Relaxed structures: WGe2

In WGe2, every W atom was replaced by Mo or Ta. Each began in the structure of WGe2, and the atoms and the lattice relaxed within its symmetry.

TaGe2 (I4/mmm), relaxed in PBE (GPAW):
{"group": "I4/mmm", "cell": {"a": 3.399, "c": 8.547}, "sites": [["Ge", "4e", 0, 0, 0.3362], ["Ta", "2a", 0, 0, 0]]}

TaGe2 (I4/mmm), held on the lattice of WGe2, relaxed in PBE (GPAW):
{"group": "I4/mmm", "cell": {"a": 3.342, "c": 8.288}, "sites": [["Ge", "4e", 0, 0, 0.3348], ["Ta", "2a", 0, 0, 0]]}
